Computed properties of Sr3PbTi2O9 (P-3m1)

Sr3PbTi2O9 was built from Sr3ZrTi2O9 (P-3m1; itself made from SrTiO3 by substitution) by replacing Zr by Pb.

How was it computed?
LDA: plane-wave DFT (Quantum ESPRESSO), gave the structure
MACE-MPA-0: machine-learned potential, relaxed for itself
r2SCAN: meta-GGA DFT (VASP), at the LDA geometry

Computing times, on virtual CPUs of a shared server
Method | k-points | One run
LDA (Quantum ESPRESSO) | 5×5×4 | 2.1 min on 8 CPUs
r2SCAN (VASP) | 5×5×4 | not given
MACE-MPA-0 | n/a | under 1 s on 1 CPU
One run is the wall time to compute the 15-atom cell from scratch, at fixed geometry with those k-points, plus any analysis of its bands, orbitals and charges, which differs between methods.

A machine-learned potential finds that this structure, once disturbed, distorts and gains at least 15 meV per atom. Spin-orbit coupling is left out of the properties listed below, though the crystal holds Pb.

Where are the atoms?
data_Sr3PbTi2O9
_symmetry_space_group_name_H-M 'P-3m1'
_symmetry_Int_Tables_number 164
_cell_length_a 5.585
_cell_length_b 5.585
_cell_length_c 6.909
_cell_angle_alpha 90
_cell_angle_beta 90
_cell_angle_gamma 120
loop_
_atom_site_label
_atom_site_fract_x
_atom_site_fract_y
_atom_site_fract_z
O1 0.3457 0.1729 0.1812
O2 0 0.5 0.5
Ti1 0.6667 0.3333 0.3411
Sr1 0.3333 0.6667 0.1805
Sr2 0 0 0.5
Pb1 0 0 0

Ti has 6 O at 1.91 to 1.95 Å; Pb has 6 O at 2.09 Å.

What is known of its stability?
At 0 K, MACE-MPA-0 finds it unstable, with imaginary vibration at the zone centre (down to 108i cm⁻¹).

What does the calculation predict?
Property | Method and value
Band gap (eV) | LDA gives 2.66, r2SCAN gives 3.09
Formation energy (eV/atom) | LDA gives −3.018, MACE-MPA-0 gives −2.766
Volume per atom (Å³) | LDA gives 12.44, MACE-MPA-0 gives 13.32

In LDA the gap is indirect; the valence edge is mainly O p; the conduction edge is mainly Ti d and Pb s.